Relaxed structures: LiTaO3

A uniaxial stress strained LiTaO3 along [0001]. Positive strain is tensile. The atoms and the rest of the lattice relaxed, so that the only stress is the imposed one.

LiTaO3 (R3c), relaxed in r2SCAN (our DFT code):
{"group": "R3c", "cell": {"a": 5.137, "c": 13.801}, "sites": [["Li", "6a", 0, 0, 0.4975], ["O", "18b", 0.0103, 0.3805, 0.045], ["Ta", "6a", 0, 0, 0.2805]]}

LiTaO3 (R3c), -3% uniaxial strain along [0001], relaxed in r2SCAN (our DFT code):
{"group": "R3c", "cell": {"a": 5.183, "c": 13.387}, "sites": [["Li", "6a", 0, 0, 0], ["O", "18b", 0.0474, 0.3441, 0.2891], ["Ta", "6a", 0, 0, 0.2199]]}

LiTaO3 (R3c), -3% uniaxial strain along [0001], relaxed in PBEsol (our DFT code):
{"group": "R3c", "cell": {"a": 5.187, "c": 13.358}, "sites": [["Li", "6a", 0, 0, 0.0006], ["O", "18b", 0.011, 0.3816, 0.0439], ["Ta", "6a", 0, 0, 0.2805]]}

LiTaO3 (R3c), -3% uniaxial strain along [0001], relaxed in MS1 (VASP):
{"group": "R3c", "cell": {"a": 5.183, "c": 13.451}, "sites": [["Li", "6a", 0, 0, 0.0032], ["O", "18b", 0.0464, 0.3445, 0.2878], ["Ta", "6a", 0, 0, 0.2205]]}

LiTaO3 (R3c), -1.5% uniaxial strain along [0001], relaxed in r2SCAN (our DFT code):
{"group": "R3c", "cell": {"a": 5.159, "c": 13.594}, "sites": [["Li", "6a", 0, 0, 0.0013], ["O", "18b", 0.0472, 0.3439, 0.2887], ["Ta", "6a", 0, 0, 0.2196]]}

LiTaO3 (R3c), -1.5% uniaxial strain along [0001], relaxed in PBEsol (our DFT code):
{"group": "R3c", "cell": {"a": 5.163, "c": 13.565}, "sites": [["Li", "6a", 0, 0, 0.4991], ["O", "18b", 0.0108, 0.3816, 0.0443], ["Ta", "6a", 0, 0, 0.2808]]}

LiTaO3 (R3c), -1.5% uniaxial strain along [0001], relaxed in MS1 (VASP):
{"group": "R3c", "cell": {"a": 5.161, "c": 13.659}, "sites": [["Li", "6a", 0, 0, 0.0037], ["O", "18b", 0.0463, 0.344, 0.2877], ["Ta", "6a", 0, 0, 0.2204]]}

LiTaO3 (R3c), +1.5% uniaxial strain along [0001], relaxed in r2SCAN (our DFT code):
{"group": "R3c", "cell": {"a": 5.115, "c": 14.008}, "sites": [["Li", "6a", 0, 0, 0.0036], ["O", "18b", 0.047, 0.3434, 0.288], ["Ta", "6a", 0, 0, 0.2195]]}

LiTaO3 (R3c), +1.5% uniaxial strain along [0001], relaxed in PBEsol (our DFT code):
{"group": "R3c", "cell": {"a": 5.118, "c": 13.978}, "sites": [["Li", "6a", 0, 0, 0.4967], ["O", "18b", 0.0103, 0.3816, 0.045], ["Ta", "6a", 0, 0, 0.2811]]}

LiTaO3 (R3c), +1.5% uniaxial strain along [0001], relaxed in MS1 (VASP):
{"group": "R3c", "cell": {"a": 5.123, "c": 14.075}, "sites": [["Li", "6a", 0, 0, 0.0022], ["O", "18b", 0.0458, 0.3426, 0.288], ["Ta", "6a", 0, 0, 0.2208]]}

LiTaO3 (R3c), +3% uniaxial strain along [0001], relaxed in r2SCAN (our DFT code):
{"group": "R3c", "cell": {"a": 5.095, "c": 14.215}, "sites": [["Li", "6a", 0, 0, 0.0045], ["O", "18b", 0.0469, 0.3431, 0.2877], ["Ta", "6a", 0, 0, 0.2195]]}

LiTaO3 (R3c), +3% uniaxial strain along [0001], relaxed in PBEsol (our DFT code):
{"group": "R3c", "cell": {"a": 5.097, "c": 14.185}, "sites": [["Li", "6a", 0, 0, 0.0043], ["O", "18b", 0.0482, 0.3434, 0.288], ["Ta", "6a", 0, 0, 0.2189]]}

LiTaO3 (R3c), +3% uniaxial strain along [0001], relaxed in LDA (Quantum ESPRESSO):
{"group": "R3c", "cell": {"a": 5.031, "c": 14.073}, "sites": [["Li", "6a", 0, 0, 0.0045], ["O", "18b", 0.0433, 0.3446, 0.2883], ["Ta", "6a", 0, 0, 0.2178]]}

LiTaO3 (R3c), +3% uniaxial strain along [0001], other dimensions held, relaxed in r2SCAN (our DFT code):
{"group": "R3c", "cell": {"a": 5.137, "c": 14.215}, "sites": [["Li", "6a", 0, 0, 0.4958], ["O", "18b", 0.0091, 0.3838, 0.0456], ["Ta", "6a", 0, 0, 0.2803]]}

LiTaO3 (R3c), +3% uniaxial strain along [0001], other dimensions held, relaxed in PBEsol (our DFT code):
{"group": "R3c", "cell": {"a": 5.14, "c": 14.185}, "sites": [["Li", "6a", 0, 0, 0.496], ["O", "18b", 0.0095, 0.3853, 0.0453], ["Ta", "6a", 0, 0, 0.2809]]}

LiTaO3 (R3c), +3% uniaxial strain along [0001], other dimensions held, relaxed in MS1 (VASP):
{"group": "R3c", "cell": {"a": 5.142, "c": 14.283}, "sites": [["Li", "6a", 0, 0, 0.4977], ["O", "18b", 0.0082, 0.3818, 0.0455], ["Ta", "6a", 0, 0, 0.2787]]}
